Trigonal PbHg2BeTe4 from first principles

This crystal was modelled from PbHg2ZnS4 (R3m; itself made from HgZnS2 by substitution) by replacing S by Te, then replacing Zn by Be.

Method
Structure relaxed by HSE06 in the program VASP. Relaxed separately: r2SCAN (VASP) and the machine-learned potential PET-OMAD-S+D3(BJ).

Computing times, on virtual CPUs of a shared Intel Xeon server
Method | k-points | One run
HSE06 (VASP) | 4×4×4 | 10 min on 16 CPUs
r2SCAN (VASP) | 6×6×6 | 3.5 min on 4 CPUs
LAK (VASP) | 6×6×6 | 34 min on 2 CPUs
Hartree-Fock (VASP) | 3×3×3 | 5.4 min on 6 CPUs
PET-OMAD-S+D3(BJ) | n/a | under 1 s on 1 CPU
One run is the wall time to compute the 8-atom cell from scratch, at fixed geometry with those k-points, plus any analysis of its bands, orbitals and charges, which differs between methods. Semilocal runs correct the energies, forces and stresses of HSE06 (VASP) for a coarse k-mesh, and a single run's time leaves them out.

A machine-learned potential finds that this structure, once disturbed, distorts and gains at least 49 meV per atom. Spin-orbit coupling is left out of the properties listed below, though the crystal holds Hg, Pb and Te. The HSE06 k-mesh is coarse, which can put its gap about 0.05 eV off.

Properties
Property | HSE06 | r2SCAN | PET-OMAD-S+D3(BJ)
Band gap (eV) | 0.71 | 0.34 | n/a
Formation energy (eV/atom) | −0.229 | −0.192 | −0.019
Volume per atom (Å³) | 34.42 | 34.58 | 32.05
Harmonic-mean electron mass (m_e) | n/a | 0.413 | n/a
Harmonic-mean hole mass (m_e) | n/a | 0.24 | n/a

In HSE06 the gap is indirect; the valence edge is mainly Te p. Hartree-Fock typically makes a semiconductor's gap 5.9 eV too wide. Hartree-Fock in the program VASP disagrees on the band gap, giving 5.58 eV. SOGGA typically makes a semiconductor's gap 1.2 eV too narrow. SOGGA in the program VASP disagrees on the band gap, giving 0.06 eV.

Stability
At 0 K, PET-OMAD-S+D3(BJ) finds a vibration that is very soft or unstable.

Structure
The crystal is trigonal, R3m (No. 160, hexagonal axes), with a = 4.469 Å, c = 47.748 Å. Its sites are Te 3a (0, 0, 0.9286), 3a (0, 0, 0.6782), 3a (0, 0, 0.4496), 3a (0, 0, 0.1976); Be 3a (0, 0, 0.2489); Hg 3a (0, 0, 0.9885), 3a (0, 0, 0.5097); Pb 3a (0, 0, 0.7488).